Monoclinic FeCu4Se3S from first principles

FeCu4Se3S was built from FeCu4S4 (I-42m) by replacing 75% of the S by Se in an ordered pattern.

r2SCAN: meta-GGA DFT (VASP), gave the structure
PBEsol: plane-wave DFT (GPAW), relaxed for itself
MACE-MPA-0: machine-learned potential, relaxed for itself

Computing times, on virtual CPUs of a shared AMD EPYC server
Method | k-points | One run
r2SCAN (VASP) | 8×8×8 | not given
PBEsol (GPAW) | 8×8×8 | 7.7 min on 8 CPUs
HSE06 (VASP) | 4×4×4 | not given
MACE-MPA-0 | n/a | under 1 s on 1 CPU
PBEsol+DMFT (w2dynamics) | 6×6×6 | not given
One run is the wall time to compute the 9-atom cell from scratch, at fixed geometry with those k-points, plus any analysis of its bands, orbitals and charges, which differs between methods. DMFT's k-points and times are for primitive cells, which can have fewer atoms, and one run covers its bands and all the iterations of its loop.

r2SCAN tends to overstate a metal's moments. The formation energy's elemental references include the S8 molecule. The density of states is a broadened average over interpolated bands, and can be 20% or more from the value at the Fermi level itself. The spins were started parallel, and another order may lie lower.

Monoclinic, Cm (No. 8), with a = 7.743 Å, b = 7.812 Å, c = 6.697 Å, β = 124.7°
S 2a (0.126, 0, 0.757)
Se 4b (0.126, 0.252, 0.252), 2a (0.620, 0, 0.745)
Fe 2a (0.002, 0, 0.999)
Cu 4b (0.249, 0.243, 0.989), 2a (0.771, 0, 0.516), 2a (0.232, 0, 0.501)

Property | Method and value
Formation energy (eV/atom) | r2SCAN gives −0.306, PBEsol gives −0.194, MACE-MPA-0 gives −0.199
Spin moment per atom (μB) | r2SCAN gives 0.44, PBEsol gives 0.44
Volume per atom (Å³) | r2SCAN gives 18.51, PBEsol gives 18.03, MACE-MPA-0 gives 19.04
Bulk modulus (GPa) | MACE-MPA-0 gives 55
Density of states within 0.4 eV of E_F (states/eV per atom) | r2SCAN gives 0.35, PBEsol gives 0.43

It has no band gap in r2SCAN, and the states at the Fermi level are mainly Cu d and Se p. Dynamical mean-field theory (PBEsol+DMFT in w2dynamics; U = 6.6 eV and J = 0.82 eV on Fe d; a static U of 3 eV on S p and 3 eV on Se p) describes the paramagnet at 600 K. Such results depend on U and J, and some true Mott insulators stay metals. The paramagnet is a bad metal, in which d electrons of Fe scatter too strongly to form quasiparticles, so it has no mass enhancement. It has unscreened d moments of up to 2.8 μB.

At 0 K, MACE-MPA-0 finds no imaginary vibration in a supercell of 72 atoms.